NaCuSe (Cmcm)

NaCuSe was built from KAuSe (Cmcm) by replacing Au by Cu, then replacing K by Na.

How was it computed?
We optimised the atoms and lattice with plane-wave r2SCAN in our DFT code, keeping the symmetry. We then ran the hybrid HSE06 (our DFT code) on the result. For comparison we relaxed it with PBEsol (our DFT code) and the machine-learned potential PET-MAD-S 1.6.

Computing times, on virtual CPUs of a shared AMD EPYC server
Method | k-points | One run
r2SCAN (our DFT code) | 5×5×4 | 29 s on 1 CPU
PBEsol (our DFT code) | 5×5×4 | 15 s on 1 CPU
r2SCAN+D4 (our DFT code) | 5×5×4 | 38 s on 1 CPU
TASK (VASP) | 5×5×4 | not given
DD-RSH-CAM (VASP) | 3×3×3 | not given
HSE06 (our DFT code) | 3×3×3 | 34 s on 1 CPU
PET-MAD-S 1.6 | n/a | under 1 s on 1 CPU
One run is the wall time to compute the 6-atom cell from scratch, at fixed geometry with those k-points, plus any analysis of its bands, orbitals and charges, which differs between methods. One run of DD-RSH-CAM (VASP) leaves out the run for its permittivity.

Where are the atoms?
Orthorhombic, Cmcm (No. 63), with a = 5.955 Å, b = 7.501 Å, c = 5.835 Å
Na 4c (0, 0.644, 1/4)
Se 4c (0, 0.232, 1/4)
Cu 4a (0, 0, 0)

What is known of its stability?
At 0 K, r2SCAN finds no imaginary vibration at the zone centre.

What does the calculation predict?
Band gap (eV): r2SCAN gives 1.78, HSE06 gives 2.50, PBEsol gives 1.35
Formation energy (eV/atom): r2SCAN gives −0.662, PBEsol gives −0.503, PET-MAD-S 1.6 gives −0.680
Volume per atom (Å³): r2SCAN gives 21.72, PBEsol gives 21.31, PET-MAD-S 1.6 gives 21.86
Mean static permittivity: r2SCAN gives 10.2, PBEsol gives 11.4
Bulk modulus (GPa): PBEsol gives 23, PET-MAD-S 1.6 gives 28
Harmonic-mean electron mass (m_e): r2SCAN gives 0.419, PBEsol gives 0.412
Harmonic-mean hole mass (m_e): r2SCAN gives 0.80, PBEsol gives 0.68
Long-wavelength refractive index: r2SCAN gives 2.37, PBEsol gives 2.56
Shear modulus (GPa): PBEsol gives 11, PET-MAD-S 1.6 gives 16
Debye temperature from elasticity (K): PBEsol gives 193, PET-MAD-S 1.6 gives 233

In r2SCAN the gap is indirect; the valence edge is mainly Se p and Cu d. The hybrid DD-RSH-CAM in the program VASP disagrees on the band gap, giving 3.15 eV.